Relaxed structures: CuInS2

Films of CuInS2 with (110) faces were cut to different thicknesses. Each has the bulk's composition, and bare surfaces. The in-plane lattice was held at the bulk's, and all atoms relaxed.

CuInS2 (I-42d), relaxed in PBE (Quantum ESPRESSO):
{"group": "I-42d", "cell": {"a": 5.571, "c": 11.22}, "sites": [["Cu", "4a", 0, 0, 0], ["In", "4b", 0, 0, 0.5], ["S", "8d", 0.2203, 0.25, 0.125]]}

The (110) surface of CuInS2 (I-42d), 3.9 Å film, relaxed in PBE (Quantum ESPRESSO):
8
Lattice="6.8521 0.0005 0 -2.3275 6.4447 0 0 0 15.2037" pbc="T T F"
S 3.802 2.48 6.338
S -1.173 5.375 6.636
In 3.069 0.339 7.216
Cu 5.646 3.084 7.417
Cu 2.22 3.084 7.787
In 6.495 0.34 7.988
S 2.254 5.376 8.568
S 0.376 2.48 8.866

The (110) surface of CuInS2 (I-42d), 3.9 Å film, relaxed in WC (SIESTA):
8
Lattice="6.8068 -0.0135 0 -2.3253 6.3974 0 0 0 15.2037" pbc="T T F"
S 3.757 2.446 6.334
S -1.178 5.318 6.579
In 3.074 0.301 7.216
Cu 5.592 3.101 7.422
Cu 2.189 3.107 7.782
In 6.478 0.294 7.988
S 2.226 5.311 8.625
S 0.354 2.452 8.87

The (110) surface of CuInS2 (I-42d), 5.9 Å film, relaxed in PBE (Quantum ESPRESSO):
12
Lattice="6.8521 0.0005 0 -2.3275 6.4447 0 0 0 17.1759" pbc="T T F"
S 3.518 2.57 6.445
S -1.18 5.536 6.506
In 3.233 0.272 7.105
Cu 5.475 3.354 7.153
S 0.25 2.464 8.479
Cu 2.741 2.887 8.588
In -2.293 6.421 8.588
S 2.292 5.373 8.697
Cu 3.23 0.157 10.023
In 5.367 3.312 10.071
S 3.303 2.263 10.731
S -1.083 5.674 10.67

The (110) surface of CuInS2 (I-42d), 5.9 Å film, relaxed in WC (SIESTA):
12
Lattice="6.8068 -0.0135 0 -2.3253 6.3974 0 0 0 17.1759" pbc="T T F"
S 3.469 2.54 6.446
S -1.202 5.49 6.494
In 3.225 0.24 7.104
Cu 5.422 3.307 7.172
S 0.268 2.452 8.463
Cu 2.69 2.876 8.588
In -2.278 6.364 8.588
S 2.266 5.298 8.713
Cu 3.213 0.161 10.004
In 5.351 3.269 10.071
S 3.271 2.259 10.73
S -1.09 5.649 10.682

The (110) surface of CuInS2 (I-42d), 7.9 Å film, relaxed in PBE (Quantum ESPRESSO):
16
Lattice="6.8521 0.0005 0 -2.3275 6.4447 0 0 0 19.148" pbc="T T F"
S 3.518 2.569 6.415
S -1.175 5.526 6.513
In 3.231 0.292 7.102
Cu 5.447 3.372 7.145
Cu 2.425 3.037 8.377
S 0.14 2.434 8.493
In 4.543 6.362 8.577
S 2.232 5.412 8.747
S 3.396 2.189 10.401
In 5.707 3.139 10.571
S -1.023 5.656 10.655
Cu 1.261 6.26 10.771
Cu 6.61 0.149 12.003
In 2.067 3.514 12.046
S -0.011 2.304 12.635
S 2.354 5.792 12.733

The (110) surface of CuInS2 (I-42d), 7.9 Å film, relaxed in WC (SIESTA):
16
Lattice="6.8068 -0.0135 0 -2.3253 6.3974 0 0 0 19.148" pbc="T T F"
S 3.463 2.539 6.41
S -1.197 5.48 6.519
In 3.205 0.275 7.15
Cu 5.366 3.327 7.215
Cu 2.437 3.024 8.4
S 0.156 2.43 8.493
In -2.288 6.32 8.591
S 2.218 5.346 8.78
S 3.381 2.147 10.368
In -1.125 3.121 10.557
S -1.006 5.629 10.655
Cu 1.274 6.223 10.748
Cu 6.529 0.128 11.933
In 2.042 3.473 11.998
S -0.034 2.281 12.629
S 2.301 5.738 12.738
